Relaxed structures: C

Shear strain was applied to pure C between [1-100] and [11-20]. The strain is the decrease of the right angle between them, in hundredths of a radian. Only the atoms relaxed in the strained cells.

C (R-3m), +1.12% shear strain between [1-100] and [11-20], relaxed in r2SCAN+rVV10 (our DFT code):
{"group": "P-1", "cell": {"a": 2.443, "b": 2.455, "c": 3.629, "alpha": 70.36, "beta": 70.39, "gamma": 60.48}, "sites": [["C", "2i", 0.1667, 0.1671, 0.5]]}

C (R-3m), +1.12% shear strain between [1-100] and [11-20], relaxed in rVV10 (our DFT code):
{"group": "P-1", "cell": {"a": 2.458, "b": 2.47, "c": 3.662, "alpha": 70.42, "beta": 70.45, "gamma": 60.48}, "sites": [["C", "2i", 0.1666, 0.1671, 0.5001]]}

C (R-3m), +1.12% shear strain between [1-100] and [11-20], relaxed in LDA (VASP):
{"group": "P-1", "cell": {"a": 2.437, "b": 2.449, "c": 3.61, "alpha": 70.3, "beta": 70.34, "gamma": 60.48}, "sites": [["C", "2i", 0.1666, 0.1672, 0.5002]]}

C (R-3m), +1.12% shear strain between [1-100] and [11-20], relaxed in BEEF-vdW (VASP):
{"group": "P-1", "cell": {"a": 2.454, "b": 2.466, "c": 3.925, "alpha": 71.81, "beta": 71.84, "gamma": 60.48}, "sites": [["C", "2i", 0.1667, 0.1671, 0.5]]}

C (R-3m), +1.12% shear strain between [1-100] and [11-20], relaxed in optB88-vdW (CP2K):
{"group": "P-1", "cell": {"a": 2.456, "b": 2.468, "c": 3.611, "alpha": 70.16, "beta": 70.19, "gamma": 60.48}, "sites": [["C", "2i", 0.1666, 0.1671, 0.5002]]}

C (R-3m), +2.25% shear strain between [1-100] and [11-20], relaxed in r2SCAN+rVV10 (our DFT code):
{"group": "P-1", "cell": {"a": 2.431, "b": 2.455, "c": 3.626, "alpha": 70.48, "beta": 70.55, "gamma": 60.97}, "sites": [["C", "2i", 0.1667, 0.1676, 0.5]]}

C (R-3m), +2.25% shear strain between [1-100] and [11-20], relaxed in rVV10 (our DFT code):
{"group": "P-1", "cell": {"a": 2.446, "b": 2.47, "c": 3.659, "alpha": 70.54, "beta": 70.61, "gamma": 60.97}, "sites": [["C", "2i", 0.1667, 0.1675, 0.5001]]}

C (R-3m), +2.25% shear strain between [1-100] and [11-20], relaxed in LDA (VASP):
{"group": "P-1", "cell": {"a": 2.425, "b": 2.449, "c": 3.607, "alpha": 70.42, "beta": 70.49, "gamma": 60.97}, "sites": [["C", "2i", 0.1667, 0.1677, 0.5002]]}

C (R-3m), +2.25% shear strain between [1-100] and [11-20], relaxed in BEEF-vdW (VASP):
{"group": "P-1", "cell": {"a": 2.442, "b": 2.466, "c": 3.922, "alpha": 71.92, "beta": 71.99, "gamma": 60.97}, "sites": [["C", "2i", 0.1667, 0.1676, 0.5]]}

C (R-3m), +2.25% shear strain between [1-100] and [11-20], relaxed in optB88-vdW (CP2K):
{"group": "P-1", "cell": {"a": 2.444, "b": 2.468, "c": 3.609, "alpha": 70.28, "beta": 70.34, "gamma": 60.97}, "sites": [["C", "2i", 0.1667, 0.1675, 0.5002]]}

C (R-3m), +3.38% shear strain between [1-100] and [11-20], relaxed in r2SCAN+rVV10 (our DFT code):
{"group": "P-1", "cell": {"a": 2.419, "b": 2.456, "c": 3.624, "alpha": 70.6, "beta": 70.7, "gamma": 61.46}, "sites": [["C", "2i", 0.1668, 0.168, 0.5]]}

C (R-3m), +3.38% shear strain between [1-100] and [11-20], relaxed in rVV10 (our DFT code):
{"group": "P-1", "cell": {"a": 2.434, "b": 2.471, "c": 3.656, "alpha": 70.66, "beta": 70.76, "gamma": 61.46}, "sites": [["C", "2i", 0.1668, 0.1679, 0.5001]]}

C (R-3m), +3.38% shear strain between [1-100] and [11-20], relaxed in LDA (VASP):
{"group": "P-1", "cell": {"a": 2.413, "b": 2.449, "c": 3.604, "alpha": 70.54, "beta": 70.65, "gamma": 61.46}, "sites": [["C", "2i", 0.1667, 0.1682, 0.5002]]}

C (R-3m), +3.38% shear strain between [1-100] and [11-20], relaxed in BEEF-vdW (VASP):
{"group": "P-1", "cell": {"a": 2.43, "b": 2.466, "c": 3.92, "alpha": 72.03, "beta": 72.13, "gamma": 61.46}, "sites": [["C", "2i", 0.1668, 0.168, 0.5]]}

C (R-3m), +3.38% shear strain between [1-100] and [11-20], relaxed in optB88-vdW (CP2K):
{"group": "P-1", "cell": {"a": 2.432, "b": 2.468, "c": 3.606, "alpha": 70.39, "beta": 70.5, "gamma": 61.46}, "sites": [["C", "2i", 0.1667, 0.168, 0.5002]]}
